Crystal record: Ir4SbAs3Te4 (P1)

Ir4SbAs3Te4 was derived from IrAsTe (Pca21) by replacing 25% of the As by Sb in an ordered pattern.

We optimised the atoms and lattice with plane-wave HSE06 in VASP. For comparison we relaxed it with r2SCAN (VASP) and the machine-learned potential MACE-MPA-0.

Computing times, on virtual CPUs of a shared AMD EPYC server
Method | k-points | One run
HSE06 (VASP) | 3×3×3 | 21 min on 16 CPUs
r2SCAN (VASP) | 4×4×4 | 3.1 min on 4 CPUs
LAK (VASP) | 4×4×4 | 6.2 min on 2 CPUs
r2SCAN0 (VASP) | 2×2×2 | 8.1 min on 4 CPUs
MACE-MPA-0 | n/a | under 1 s on 1 CPU
One run is the wall time to compute the 12-atom cell from scratch, at fixed geometry with those k-points, plus any analysis of its bands, orbitals and charges, which differs between methods. Semilocal runs correct the energies, forces and stresses of HSE06 (VASP) for a coarse k-mesh, and a single run's time leaves them out.

Spin-orbit coupling is left out of the properties listed below, though the crystal holds Ir, Sb and Te. The HSE06 k-mesh is coarse, which can put its gap about 0.05 eV off.

Band gap (eV): HSE06 gives 1.29, r2SCAN gives 0.88
Formation energy (eV/atom): HSE06 gives −0.634, r2SCAN gives −0.497, MACE-MPA-0 gives −0.417
Volume per atom (Å³): HSE06 gives 20.17, r2SCAN gives 20.57, MACE-MPA-0 gives 20.98
Bulk modulus (GPa): MACE-MPA-0 gives 129

In HSE06 the gap is indirect. In Quantum ESPRESSO, PBEsol gives a formation energy of −0.389 eV/atom (while in VASP it gives −0.433 eV/atom). r2SCAN0 typically makes a semiconductor's gap 0.7 eV too wide. The hybrid r2SCAN0 in the program VASP disagrees on the band gap, giving 2.22 eV.

At 0 K, MACE-MPA-0 finds no imaginary vibration at the zone centre. Its HSE06 energy of mixing from IrAsTe and IrSbTe in the Pca21 structure is +20 meV/atom.

The crystal is triclinic (P1). Its primitive cell in extended XYZ format, in Å:
12
Lattice="-0.0321 0.0318 6.2295 6.2398 0.0314 -0.0321 0.0315 6.2284 0.0318" pbc="T T T"
Sb 0.717 3.98 5.436
As 5.493 0.838 0.764
As 0.747 0.837 3.877
As 5.485 3.943 2.319
Te 3.956 5.584 5.519
Te 2.323 2.381 0.775
Te 3.967 2.438 3.847
Te 2.289 5.536 2.397
Ir 1.455 0.097 6.171
Ir 4.727 3.125 0.078
Ir 1.489 3.12 3.13
Ir 4.79 6.264 3.064